Be2CdZnSe4 (Cm)

Be2CdZnSe4 was built from Be2CdZnTe4 (Cm; itself made from ZnTe by substitution) by replacing Te by Se.

Our DFT code relaxed the cell in PBEsol, with our DFT code's soft PAW datasets, plane waves to 420 eV, Gaussian smearing of 0.02 eV. That geometry also served for the hybrid HSE06 (VASP). A copy was also relaxed with the machine-learned potential PET-OMat-S.

Computing times, on virtual CPUs of a shared Intel Xeon (Granite Rapids) server
Method | k-points | One run
PBEsol (our DFT code) | 6×6×3 | 2.1 min on 1 CPU
r2SCAN (our DFT code) | 6×6×3 | 2 min on 1 CPU
HSE06 (VASP) | 3×3×2 | not given
PET-OMat-S | n/a | under 1 s on 1 CPU
One run is the wall time to compute the 8-atom cell from scratch, at fixed geometry with those k-points, plus any analysis of its bands, orbitals and charges, which differs between methods.

data_Be2CdZnSe4
_symmetry_space_group_name_H-M 'Cm'
_symmetry_Int_Tables_number 8
_cell_length_a 12.799
_cell_length_b 3.841
_cell_length_c 6.8
_cell_angle_alpha 90
_cell_angle_beta 99.22
_cell_angle_gamma 90
loop_
_atom_site_label
_atom_site_fract_x
_atom_site_fract_y
_atom_site_fract_z
Be1 0.8809 0 0.6362
Be2 0.6238 0 0.8681
Zn1 0.37 0 0.1106
Cd1 0.1256 0 0.3779
Se1 0.7062 0 0.6076
Se2 0.4459 0 0.7971
Se3 0.1773 0 0.0268
Se4 0.9202 0 0.3258

Be has 4 Se at 2.20 to 2.30 Å; Zn has 4 Se at 2.44 to 2.48 Å; Cd has 4 Se at 2.58 to 2.60 Å.

Property | Method and value
Band gap (eV) | PBEsol gives 1.82, HSE06 gives 3.01
Formation energy (eV/atom) | PBEsol gives −0.669, PET-OMat-S gives −0.689
Volume per atom (Å³) | PBEsol gives 20.62, PET-OMat-S gives 21.57
Bulk modulus (GPa) | PBEsol gives 67, PET-OMat-S gives 60
Harmonic-mean electron mass (m_e) | PBEsol gives 0.161
Harmonic-mean hole mass (m_e) | PBEsol gives 0.35

In PBEsol the gap is direct; the valence edge is mainly Se p; the conduction edge is mainly Se s, Zn s and Cd s.

At 0 K, PBEsol finds no imaginary vibration at the zone centre.